Computed properties of MgHfF6 (C2/m)

This crystal was derived from CdTiF6 (C2/m) by replacing Cd by Mg, then replacing Ti by Hf.

We optimised the atoms and lattice with plane-wave r2SCAN in our DFT code, keeping the symmetry. We then ran the hybrid HSE06 (our DFT code) on the result. For comparison we relaxed it with PBEsol (our DFT code).

Computing times, on virtual CPUs of a shared AMD EPYC server
Method | k-points | One run
r2SCAN (our DFT code) | 5×5×5 | 41 s on 1 CPU
PBEsol (our DFT code) | 5×5×5 | 30 s on 1 CPU
r2SCAN+D3(BJ)-ATM (our DFT code) | 5×5×5 | 21 s on 1 CPU
Hartree-Fock (our DFT code) | 3×3×3 | 70 s on 1 CPU
HSE06 (our DFT code) | 3×3×3 | 42 s on 1 CPU
RPA@r2SCAN (VASP) | n/a | not given
HSE06+BSE (VASP) | 4×4×4 | not given
One run is the wall time to compute the 8-atom cell from scratch, at fixed geometry with those k-points, plus any analysis of its bands, orbitals and charges, which differs between methods. The time of a method with +BSE in its name includes its semilocal bands and screening, but not the run whose gap it borrows. The RPA's time for a cell covers about twenty starts of its program, on the primitive cell and several k-meshes, which count as one run.

A review of the runs doubts the volume per atom and mean static permittivity from r2SCAN (our DFT code), as the cell's symmetry or starting geometry may have kept it from a lower structure.

Band gap (eV): r2SCAN gives 8.37, HSE06 gives 9.74, PBEsol gives 7.58
Formation energy (eV/atom): r2SCAN gives −3.995, PBEsol gives −3.706
Volume per atom (Å³): r2SCAN gives 15.70, PBEsol gives 15.80
Mean static permittivity: r2SCAN gives 5.2, PBEsol gives 5.4
Bulk modulus (GPa): PBEsol gives 62
Harmonic-mean electron mass (m_e): r2SCAN gives 0.621, PBEsol gives 0.611

In r2SCAN the gap is direct; the valence edge is mainly F p. Hartree-Fock typically makes a semiconductor's gap 5.9 eV too wide. Hartree-Fock in our DFT code disagrees on the band gap, giving 19.03 eV. Excitons were added by the Bethe-Salpeter equation (HSE06+BSE, in VASP), on PBEsol bands moved rigidly to the gap of HSE06. In tests, such excitons' binding energies lay up to 35% above those of published calculations. The ions are held still. In a polar crystal their screening weakens the real binding, at times severalfold if it is well under 1 eV. The equation's k-mesh and limited bands can put its refractive index 5% off, or 10% near the absorption edge. HSE06's gap is often 1 to 3 eV too narrow in a wide-gap crystal, and about 1 eV in a thin film, which puts the excitons too low by as much, and an index up to 15% too high. In HSE06+BSE, the lowest direct exciton's binding energy is 3.62 eV, the lowest bright exciton's energy is 7.07 eV and the mean refractive index at 589 nm is 1.47. The binding energy counts from the smallest direct gap, and that exciton is dark or weak.

A sample of this composition has been made, with a cell that fits Fm-3m (Keerthisinghe et al., 2023).

At 0 K, r2SCAN finds a vibration that is very soft or unstable, though PBEsol finds no imaginary vibration at the zone centre. The machine-learned potential SevenNet-0 relaxes the crystal into a higher symmetry, or very nearly so. The RPA's numerical error is about 5 meV per atom in a crystal with a clear gap and 15 in one without, or at times three times that, so it doesn't resolve smaller differences. In RPA@r2SCAN (VASP), at the r2SCAN geometry, this crystal's formation energy from the elements is −3.905 eV/atom.

data_MgHfF6
_symmetry_space_group_name_H-M 'C2/m'
_symmetry_Int_Tables_number 12
_cell_length_a 9.734
_cell_length_b 5.623
_cell_length_c 5.62
_cell_angle_alpha 90
_cell_angle_beta 125.27
_cell_angle_gamma 90
loop_
_atom_site_label
_atom_site_fract_x
_atom_site_fract_y
_atom_site_fract_z
F1 0.2486 0 0.2363
F2 0.0061 0.2486 0.2547
Hf1 0 0.5 0.5
Mg1 0 0 0

Hf has 6 F at 2.00 Å; Mg has 6 F at 1.98 Å.